Relaxed structures: Hf4RhAu

One point defect at a time was put into Hf4RhAu: Rh vacancy; Hf-on-Rh antisite; Hf vacancy (12-fold site). The perfect cell has 24 atoms. Its lattice was held, and the atoms relaxed.

Hf4RhAu (P4/mmm), relaxed in PBEsol:
{"group": "P4/mmm", "cell": {"a": 3.221, "c": 11.003}, "sites": [["Au", "1d", 0.5, 0.5, 0.5], ["Hf", "2g", 0, 0, 0.3311], ["Hf", "2h", 0.5, 0.5, 0.1481], ["Rh", "1a", 0, 0, 0]]}

A neutral Rh vacancy in Hf4RhAu (P4/mmm), 24-atom cell, relaxed in r2SCAN:
{"group": "I4/mmm", "cell": {"a": 6.48, "c": 22.259}, "sites": [["Au", "8f", 0.25, 0.25, 0.25], ["Hf", "4e", 0, 0, 0.1665], ["Hf", "4e", 0, 0, 0.3367], ["Hf", "8g", 0, 0.5, 0.1651], ["Hf", "16m", 0.2477, 0.2477, 0.0731], ["Rh", "2b", 0, 0, 0.5], ["Rh", "4c", 0, 0.5, 0]]}

A neutral Rh vacancy in Hf4RhAu (P4/mmm), 24-atom cell, relaxed in PBEsol:
{"group": "I4/mmm", "cell": {"a": 6.443, "c": 22.006}, "sites": [["Au", "8f", 0.25, 0.25, 0.25], ["Hf", "4e", 0, 0, 0.1667], ["Hf", "4e", 0, 0, 0.3368], ["Hf", "8g", 0, 0.5, 0.165], ["Hf", "16m", 0.2473, 0.2473, 0.0731], ["Rh", "2b", 0, 0, 0.5], ["Rh", "4c", 0, 0.5, 0]]}

A neutral Hf-on-Rh antisite in Hf4RhAu (P4/mmm), 24-atom cell, relaxed in r2SCAN:
{"group": "I4/mmm", "cell": {"a": 6.48, "c": 22.259}, "sites": [["Au", "8f", 0.25, 0.25, 0.25], ["Hf", "2a", 0, 0, 0], ["Hf", "4e", 0, 0, 0.163], ["Hf", "4e", 0, 0, 0.3322], ["Hf", "8g", 0, 0.5, 0.1668], ["Hf", "16m", 0.244, 0.244, 0.4244], ["Rh", "2b", 0, 0, 0.5], ["Rh", "4c", 0, 0.5, 0]]}

A neutral Hf-on-Rh antisite in Hf4RhAu (P4/mmm), 24-atom cell, relaxed in PBEsol:
{"group": "I4/mmm", "cell": {"a": 6.443, "c": 22.006}, "sites": [["Au", "8f", 0.25, 0.25, 0.25], ["Hf", "2a", 0, 0, 0], ["Hf", "4e", 0, 0, 0.1636], ["Hf", "4e", 0, 0, 0.3325], ["Hf", "8g", 0, 0.5, 0.1667], ["Hf", "16m", 0.2448, 0.2448, 0.4243], ["Rh", "2b", 0, 0, 0.5], ["Rh", "4c", 0, 0.5, 0]]}

A neutral Hf vacancy (12-fold site) in Hf4RhAu (P4/mmm), 24-atom cell, relaxed in r2SCAN:
{"group": "I4mm", "cell": {"a": 6.48, "c": 22.259}, "sites": [["Au", "8c", 0.2404, 0.2404, 0.2463], ["Hf", "2a", 0, 0, 0.3339], ["Hf", "2a", 0, 0, 0.6657], ["Hf", "2a", 0, 0, 0.831], ["Hf", "4b", 0, 0.5, 0.1685], ["Hf", "4b", 0, 0.5, 0.3332], ["Hf", "8c", 0.2494, 0.2494, 0.9261], ["Hf", "8c", 0.25, 0.25, 0.0752], ["Rh", "2a", 0, 0, 0.5051], ["Rh", "2a", 0, 0, 0.9993], ["Rh", "4b", 0, 0.5, 0.0027]]}

A neutral Hf vacancy (12-fold site) in Hf4RhAu (P4/mmm), 24-atom cell, relaxed in PBEsol:
{"group": "I4mm", "cell": {"a": 6.443, "c": 22.006}, "sites": [["Au", "8c", 0.2365, 0.2365, 0.245], ["Hf", "2a", 0, 0, 0.3345], ["Hf", "2a", 0, 0, 0.6665], ["Hf", "2a", 0, 0, 0.83], ["Hf", "4b", 0, 0.5, 0.1681], ["Hf", "4b", 0, 0.5, 0.333], ["Hf", "8c", 0.2492, 0.2492, 0.9264], ["Hf", "8c", 0.2495, 0.2495, 0.076], ["Rh", "2a", 0, 0, 0.5047], ["Rh", "2a", 0, 0, 0.9997], ["Rh", "4b", 0, 0.5, 0.0036]]}
